Relaxed structures: BaSr2CaTe4

In BaSr2CaTe4, one Te atom in 16 (next to 1 Ba, 2 Ca and 3 Sr) was replaced by Se or Sb. All runs used one cell of 32 atoms, in which the atoms and the lattice relaxed.

BaSr2CaTe4 (P2/m), relaxed in HSE06 (our DFT code):
{"group": "P2/m", "cell": {"a": 8.223, "b": 4.748, "c": 8.227, "beta": 109.45}, "sites": [["Ba", "1a", 0, 0, 0], ["Ca", "1f", 0, 0.5, 0.5], ["Sr", "1e", 0.5, 0.5, 0], ["Sr", "1g", 0.5, 0, 0.5], ["Te", "2m", 0.2462, 0, 0.7377], ["Te", "2n", 0.2545, 0.5, 0.2628]]}

BaSr2CaTe4 (P2/m), relaxed in SG4 (VASP):
{"group": "P2/m", "cell": {"a": 8.111, "b": 4.684, "c": 8.114, "beta": 109.46}, "sites": [["Ba", "1a", 0, 0, 0], ["Ca", "1f", 0, 0.5, 0.5], ["Sr", "1e", 0.5, 0.5, 0], ["Sr", "1g", 0.5, 0, 0.5], ["Te", "2m", 0.2454, 0, 0.7372], ["Te", "2n", 0.2539, 0.5, 0.2629]]}

BaSr2CaTe4 (P2/m), relaxed in r2SCAN+D3(BJ)-ATM (our DFT code):
{"group": "P2/m", "cell": {"a": 8.191, "b": 4.729, "c": 8.199, "beta": 109.44}, "sites": [["Ba", "1a", 0, 0, 0], ["Ca", "1f", 0, 0.5, 0.5], ["Sr", "1e", 0.5, 0.5, 0], ["Sr", "1g", 0.5, 0, 0.5], ["Te", "2m", 0.2461, 0, 0.7374], ["Te", "2n", 0.2547, 0.5, 0.2633]]}

Se substituting for Te (next to 1 Ba, 2 Ca and 3 Sr) in BaSr2CaTe4 (P2/m), 1 in 16, relaxed in HSE06 (our DFT code):
32
Lattice="0 -9.4706 0 5.4662 4.7353 7.7349 -10.9096 0 7.7198" pbc="T T T"
Ba -0.001 -4.735 0.014
Te 1.36 -7.113 2.045
Te -2.723 -4.735 2.031
Te 1.36 -2.357 2.045
Te -2.736 0 2.014
Ca -1.325 -7.187 3.906
Sr -5.441 -4.735 3.859
Sr 2.731 -4.735 3.869
Ca -1.325 -2.284 3.906
Sr 2.64 0 3.929
Te -4.077 -7.111 5.69
Te 0.006 -4.735 5.703
Te -4.077 -2.36 5.69
Se 0.01 0 5.715
Sr -6.808 -7.119 7.731
Ba -2.724 -4.735 7.729
Ba 5.453 -4.735 7.727
Sr -6.808 -2.352 7.731
Sr 1.345 -2.302 7.687
Ba -2.645 0 7.67
Sr 1.345 2.302 7.687
Te -5.455 -4.735 9.754
Te -1.349 -2.36 9.751
Te -5.45 0 9.752
Te -1.349 2.36 9.751
Sr 0.013 -4.735 11.582
Ca -4.087 -2.349 11.581
Ca -4.087 2.349 11.581
Te -2.719 -4.735 13.42
Te -6.824 -2.357 13.422
Te -2.705 0 13.44
Te -6.824 2.357 13.422

Se substituting for Te (next to 1 Ba, 2 Ca and 3 Sr) in BaSr2CaTe4 (P2/m), 1 in 16, relaxed in PBEsol (our DFT code):
32
Lattice="0 -9.3441 0 5.3923 4.672 7.6297 -10.7639 0 7.6162" pbc="T T T"
Ba 0 -4.672 0.013
Te 1.341 -7.017 2.017
Te -2.679 -4.672 2.015
Te 1.341 -2.327 2.017
Te -2.702 0 1.983
Sr -5.369 -4.672 3.808
Sr 2.694 -4.672 3.817
Ca -1.307 -7.092 3.855
Ca -1.307 -2.252 3.855
Sr 2.605 0 3.875
Te -4.023 -7.015 5.612
Te 0.003 -4.672 5.622
Te -4.023 -2.329 5.612
Se 0.008 0 5.636
Sr -6.718 -7.023 7.627
Ba -2.688 -4.672 7.624
Ba 5.381 -4.672 7.622
Sr -6.718 -2.321 7.627
Sr 1.326 -2.27 7.582
Ba -2.611 0 7.567
Sr 1.326 2.27 7.582
Te -5.38 -4.672 9.626
Te -1.334 -2.329 9.622
Te -5.377 0 9.624
Te -1.334 2.329 9.622
Sr 0.011 -4.672 11.426
Ca -4.033 -2.319 11.425
Ca -4.033 2.319 11.425
Te -2.685 -4.672 13.235
Te -6.729 -2.326 13.238
Te -6.729 2.326 13.238
Te -2.672 0 13.254

Se substituting for Te (next to 1 Ba, 2 Ca and 3 Sr) in BaSr2CaTe4 (P2/m), 1 in 16, relaxed in r2SCAN (our DFT code):
32
Lattice="0 -9.4868 0 5.4756 4.7434 7.7508 -10.9279 0 7.7354" pbc="T T T"
Ba -0.001 -4.743 0.014
Te -2.729 -4.743 2.036
Te -2.74 0 2.02
Te 1.362 -7.125 2.053
Te 1.362 -2.361 2.053
Ca -1.327 -7.199 3.914
Sr -5.45 -4.743 3.867
Sr 2.735 -4.743 3.878
Ca -1.327 -2.288 3.914
Sr 2.645 0 3.937
Te -4.084 -7.123 5.7
Te 0.006 -4.743 5.713
Te -4.084 -2.364 5.7
Se 0.011 0 5.724
Sr -6.82 -7.131 7.747
Ba -2.729 -4.743 7.745
Ba 5.463 -4.743 7.743
Sr -6.82 -2.356 7.747
Sr 1.347 -2.306 7.702
Ba -2.648 0 7.685
Sr 1.347 2.306 7.702
Te -5.465 -4.743 9.776
Te -1.351 -2.364 9.773
Te -5.459 0 9.774
Te -1.351 2.364 9.773
Sr 0.013 -4.743 11.606
Ca -4.094 -2.354 11.605
Ca -4.094 2.354 11.605
Te -2.723 -4.743 13.446
Te -6.835 -2.361 13.447
Te -6.835 2.361 13.447
Te -2.709 0 13.465

Se substituting for Te (next to 1 Ba, 2 Ca and 3 Sr) in BaSr2CaTe4 (P2/m), 1 in 16, relaxed in SG4 (VASP):
32
Lattice="0 -9.3439 0 5.392 4.672 7.6282 -10.7644 0 7.6155" pbc="T T T"
Ba -0.001 -4.672 0.012
Te 1.339 -7.017 2.014
Te -2.673 -4.672 2.02
Te 1.339 -2.327 2.014
Te -2.702 0 1.98
Sr -5.37 -4.672 3.807
Sr 2.693 -4.672 3.816
Ca -1.306 -7.094 3.856
Ca -1.306 -2.249 3.856
Sr 2.605 0 3.873
Te -4.021 -7.015 5.613
Te 0 -4.672 5.62
Te -4.021 -2.329 5.613
Se 0.004 0 5.634
Sr -6.718 -7.023 7.625
Ba -2.689 -4.672 7.623
Ba 5.381 -4.672 7.62
Sr -6.718 -2.321 7.625
Sr 1.326 -2.269 7.581
Ba -2.612 0 7.566
Sr 1.326 2.269 7.581
Te -5.378 -4.672 9.626
Te -1.338 -2.329 9.62
Te -5.376 0 9.624
Te -1.338 2.329 9.62
Sr 0.011 -4.672 11.424
Ca -4.033 -2.319 11.424
Ca -4.033 2.319 11.424
Te -2.689 -4.672 13.231
Te -6.727 -2.326 13.237
Te -6.727 2.326 13.237
Te -2.675 0 13.251

Se substituting for Te (next to 1 Ba, 2 Ca and 3 Sr) in BaSr2CaTe4 (P2/m), 1 in 16, relaxed in r2SCAN+D3(BJ)-ATM (our DFT code):
32
Lattice="0 -9.4329 0 5.4445 4.7164 7.7083 -10.867 0 7.6937" pbc="T T T"
Ba 0 -4.716 0.014
Te 1.355 -7.085 2.041
Te -2.711 -4.716 2.029
Te 1.355 -2.348 2.041
Te -2.727 0 2.007
Sr -5.42 -4.716 3.847
Ca -1.32 -7.158 3.894
Sr 2.72 -4.716 3.856
Ca -1.32 -2.275 3.894
Sr 2.631 0 3.915
Te -4.062 -7.082 5.668
Te 0.005 -4.716 5.681
Te -4.062 -2.351 5.668
Se 0.011 0 5.691
Ba -2.634 0 7.644
Sr -6.782 -7.09 7.705
Ba -2.714 -4.716 7.703
Ba 5.432 -4.716 7.701
Sr -6.782 -2.343 7.705
Sr 1.339 -2.293 7.659
Sr 1.339 2.293 7.659
Te -5.434 -4.716 9.724
Te -1.344 -2.351 9.722
Te -5.429 0 9.721
Te -1.344 2.351 9.722
Sr 0.012 -4.716 11.543
Ca -4.071 -2.341 11.542
Ca -4.071 2.341 11.542
Te -2.708 -4.716 13.372
Te -6.797 -2.348 13.373
Te -2.694 0 13.391
Te -6.797 2.348 13.373

Sb substituting for Te (next to 1 Ba, 2 Ca and 3 Sr) in BaSr2CaTe4 (P2/m), 1 in 16, spin-polarized, relaxed in HSE06 (our DFT code):
32
Lattice="0 -9.5118 0 5.5198 4.7559 7.7367 -10.9978 0 7.7084" pbc="T T T"
Ba 0.011 -4.756 0.042
Ba 0.011 0 0.032
Te -2.764 -4.756 2.022
Te -2.772 0 1.996
Te 1.393 -7.154 2.082
Te 1.393 -2.358 2.082
Ca -1.414 -7.116 3.872
Sr 2.768 -4.756 3.895
Ca -1.414 -2.396 3.872
Te -4.16 -7.13 5.688
Te 0.006 -4.756 5.694
Te -4.16 -2.382 5.688
Sb -0.022 0 5.651
Sr -6.873 -7.127 7.718
Ba -2.744 -4.756 7.707
Sr -6.873 -2.384 7.718
Sr 1.401 -2.389 7.705
Ba -2.752 0 7.688
Sr 1.401 2.389 7.705
Te -5.492 -4.756 9.748
Te -1.366 -2.369 9.732
Te -5.457 0 9.727
Te -1.366 2.369 9.732
Sr 0.011 -4.756 11.569
Ca -4.092 -2.388 11.586
Sr -8.137 0 11.586
Sr 0.002 0 11.577
Ca -4.092 2.388 11.586
Te -2.723 -4.756 13.428
Te -6.819 -2.379 13.424
Te -2.735 0 13.433
Te -6.819 2.379 13.424

Sb substituting for Te (next to 1 Ba, 2 Ca and 3 Sr) in BaSr2CaTe4 (P2/m), 1 in 16, spin-polarized, relaxed in PBEsol (our DFT code):
32
Lattice="0 -9.3576 0 5.4223 4.6788 7.6648 -10.8125 0 7.6432" pbc="T T T"
Ba -0.004 -4.679 0.005
Ba -0.002 0 0.008
Te 1.365 -7.021 2.017
Te -2.694 -4.679 2.028
Te 1.365 -2.337 2.017
Te -2.724 0 1.985
Ca -1.355 -7.027 3.829
Sr 2.714 -4.679 3.835
Ca -1.355 -2.33 3.829
Sr -5.408 0 3.823
Te -4.064 -7.018 5.643
Te 0.012 -4.679 5.642
Te -4.064 -2.339 5.643
Sb -0.004 0 5.63
Sr -6.754 -7.012 7.645
Ba -2.688 -4.679 7.649
Sr -6.754 -2.346 7.645
Ba -2.687 0 7.648
Sr 1.36 -2.328 7.657
Sr 1.36 2.328 7.657
Te -5.395 -4.679 9.661
Te -1.349 -2.34 9.679
Te -5.388 0 9.657
Te -1.349 2.34 9.679
Ca -4.036 -2.348 11.485
Sr -8.086 0 11.474
Sr 0.012 0 11.485
Ca -4.036 2.348 11.485
Te -2.688 -4.679 13.305
Te -6.734 -2.339 13.287
Te -2.69 0 13.303
Te -6.734 2.339 13.287

Sb substituting for Te (next to 1 Ba, 2 Ca and 3 Sr) in BaSr2CaTe4 (P2/m), 1 in 16, spin-polarized, relaxed in r2SCAN (our DFT code):
32
Lattice="0 -9.5244 0 5.5213 4.7622 7.7606 -10.9993 0 7.7312" pbc="T T T"
Ba 0.007 -4.762 0.033
Ba 0.004 0 0.025
Te -2.761 -4.762 2.032
Te -2.775 0 2.002
Te 1.393 -7.16 2.079
Te 1.393 -2.364 2.079
Ca -1.406 -7.13 3.88
Sr 2.765 -4.762 3.903
Ca -1.406 -2.394 3.88
Te -4.152 -7.142 5.707
Te 0.007 -4.762 5.709
Te -4.152 -2.382 5.707
Sb -0.024 0 5.67
Sr -6.872 -7.137 7.74
Ba -2.74 -4.762 7.734
Sr -6.872 -2.388 7.74
Sr 1.395 -2.389 7.734
Ba -2.74 0 7.719
Sr 1.395 2.389 7.734
Te -5.492 -4.762 9.78
Te -1.366 -2.374 9.775
Te -5.458 0 9.759
Te -1.366 2.374 9.775
Sr 0.016 -4.762 11.611
Ca -4.093 -2.392 11.623
Sr -8.154 0 11.613
Sr 0.01 0 11.617
Ca -4.093 2.392 11.623
Te -2.724 -4.762 13.468
Te -6.83 -2.38 13.457
Te -2.732 0 13.472
Te -6.83 2.38 13.457

Sb substituting for Te (next to 1 Ba, 2 Ca and 3 Sr) in BaSr2CaTe4 (P2/m), 1 in 16, spin-polarized, relaxed in r2SCAN+D3(BJ)-ATM (our DFT code):
32
Lattice="0 -9.4766 0 5.4998 4.7383 7.7102 -10.9508 0 7.677" pbc="T T T"
Ba 0.011 -4.738 0.041
Ba 0.011 0 0.032
Te -2.754 -4.738 2.013
Te -2.758 0 1.995
Te 1.386 -7.126 2.079
Te 1.386 -2.351 2.079
Ca -1.406 -7.091 3.857
Sr 2.76 -4.738 3.883
Ca -1.406 -2.386 3.857
Sb -0.016 0 5.629
Te -4.142 -7.104 5.663
Te 0.008 -4.738 5.671
Te -4.142 -2.373 5.663
Sr -6.843 -7.102 7.689
Ba -2.731 -4.738 7.677
Sr -6.843 -2.374 7.689
Sr 1.398 -2.38 7.678
Ba -2.73 0 7.653
Sr 1.398 2.38 7.678
Te -5.467 -4.738 9.712
Te -1.356 -2.361 9.698
Te -5.434 0 9.693
Te -1.356 2.361 9.698
Sr 0.014 -4.738 11.527
Ca -4.072 -2.378 11.541
Sr 0.007 0 11.534
Ca -4.072 2.378 11.541
Sr -8.116 0 11.552
Te -2.709 -4.738 13.375
Te -6.787 -2.371 13.371
Te -2.719 0 13.38
Te -6.787 2.371 13.371
